Relaxed structures: Pt3Te2

In Pt3Te2, every Pt atom was replaced by Ru, Rh or Ir. Each began in the structure of Pt3Te2, and the atoms and the lattice relaxed within its symmetry.

Pt3Te2 (R32), relaxed in SCAN (VASP):
{"group": "R32", "cell": {"a": 6.657, "c": 8.014}, "sites": [["Pt", "9d", 0, 0.2456, 0], ["Te", "6c", 0, 0, 0.2681]]}

Pt3Te2 (R32), relaxed in mBEEF (VASP):
{"group": "R32", "cell": {"a": 6.663, "c": 7.988}, "sites": [["Pt", "9d", 0, 0.2461, 0], ["Te", "6c", 0, 0, 0.2657]]}

Pt3Te2 (R32), relaxed in LDA (SIESTA):
{"group": "R32", "cell": {"a": 6.714, "c": 7.909}, "sites": [["Pt", "9d", 0, 0.2394, 0], ["Te", "6c", 0, 0, 0.281]]}

Ru3Te2 (R32), unstable to distortion according to a learned potential, relaxed in PBEsol (VASP):
{"group": "R32", "cell": {"a": 6.598, "c": 7.606}, "sites": [["Ru", "9d", 0, 0.2411, 0], ["Te", "6c", 0, 0, 0.2854]]}

Ru3Te2 (R32), unstable to distortion according to a learned potential, relaxed in SCAN (VASP):
{"group": "R32", "cell": {"a": 6.601, "c": 7.588}, "sites": [["Ru", "9d", 0, 0.2443, 0], ["Te", "6c", 0, 0, 0.2827]]}

Ru3Te2 (R32), unstable to distortion according to a learned potential, relaxed in mBEEF (VASP):
{"group": "R32", "cell": {"a": 6.587, "c": 7.588}, "sites": [["Ru", "9d", 0, 0.2457, 0], ["Te", "6c", 0, 0, 0.2806]]}

Ru3Te2 (R32), unstable to distortion according to a learned potential, relaxed in LDA (SIESTA):
{"group": "R32", "cell": {"a": 6.613, "c": 7.6}, "sites": [["Ru", "9d", 0, 0.238, 0], ["Te", "6c", 0, 0, 0.2896]]}

Rh3Te2 (R32), relaxed in PBEsol (VASP):
{"group": "R32", "cell": {"a": 6.539, "c": 7.898}, "sites": [["Rh", "9d", 0, 0.2469, 0], ["Te", "6c", 0, 0, 0.2667]]}

Rh3Te2 (R32), relaxed in SCAN (VASP):
{"group": "R32", "cell": {"a": 6.515, "c": 8.003}, "sites": [["Rh", "9d", 0, 0.2508, 0], ["Te", "6c", 0, 0, 0.2599]]}

Rh3Te2 (R32), relaxed in mBEEF (VASP):
{"group": "R32", "cell": {"a": 6.496, "c": 8.021}, "sites": [["Rh", "9d", 0, 0.2514, 0], ["Te", "6c", 0, 0, 0.2571]]}

Rh3Te2 (R32), relaxed in LDA (SIESTA):
{"group": "R32", "cell": {"a": 6.567, "c": 7.815}, "sites": [["Rh", "9d", 0, 0.2426, 0], ["Te", "6c", 0, 0, 0.2746]]}

Ir3Te2 (R32), relaxed in PBEsol (VASP):
{"group": "R32", "cell": {"a": 6.592, "c": 7.851}, "sites": [["Ir", "9d", 0, 0.2436, 0], ["Te", "6c", 0, 0, 0.2766]]}

Ir3Te2 (R32), relaxed in SCAN (VASP):
{"group": "R32", "cell": {"a": 6.534, "c": 7.847}, "sites": [["Ir", "9d", 0, 0.2455, 0], ["Te", "6c", 0, 0, 0.273]]}

Ir3Te2 (R32), relaxed in mBEEF (VASP):
{"group": "R32", "cell": {"a": 6.53, "c": 7.844}, "sites": [["Ir", "9d", 0, 0.2462, 0], ["Te", "6c", 0, 0, 0.2706]]}

Ir3Te2 (R32), relaxed in LDA (SIESTA):
{"group": "R32", "cell": {"a": 6.604, "c": 7.78}, "sites": [["Ir", "9d", 0, 0.239, 0], ["Te", "6c", 0, 0, 0.2852]]}

Ir3Te2 (R32), held on the lattice of Pt3Te2, relaxed in r2SCAN (VASP):
{"group": "R32", "cell": {"a": 6.755, "c": 8.077}, "sites": [["Ir", "9d", 0, 0.2469, 0], ["Te", "6c", 0, 0, 0.2653]]}

Ir3Te2 (R32), held on the lattice of Pt3Te2, relaxed in PBEsol (VASP):
{"group": "R32", "cell": {"a": 6.719, "c": 7.977}, "sites": [["Ir", "9d", 0, 0.245, 0], ["Te", "6c", 0, 0, 0.2705]]}

Ir3Te2 (R32), held on the lattice of Pt3Te2, relaxed in SCAN (VASP):
{"group": "R32", "cell": {"a": 6.657, "c": 8.014}, "sites": [["Ir", "9d", 0, 0.2478, 0], ["Te", "6c", 0, 0, 0.2657]]}

Ir3Te2 (R32), held on the lattice of Pt3Te2, relaxed in mBEEF (VASP):
{"group": "R32", "cell": {"a": 6.663, "c": 7.988}, "sites": [["Ir", "9d", 0, 0.2486, 0], ["Te", "6c", 0, 0, 0.2633]]}

Ir3Te2 (R32), held on the lattice of Pt3Te2, relaxed in LDA (SIESTA):
{"group": "R32", "cell": {"a": 6.714, "c": 7.909}, "sites": [["Ir", "9d", 0, 0.2398, 0], ["Te", "6c", 0, 0, 0.2799]]}
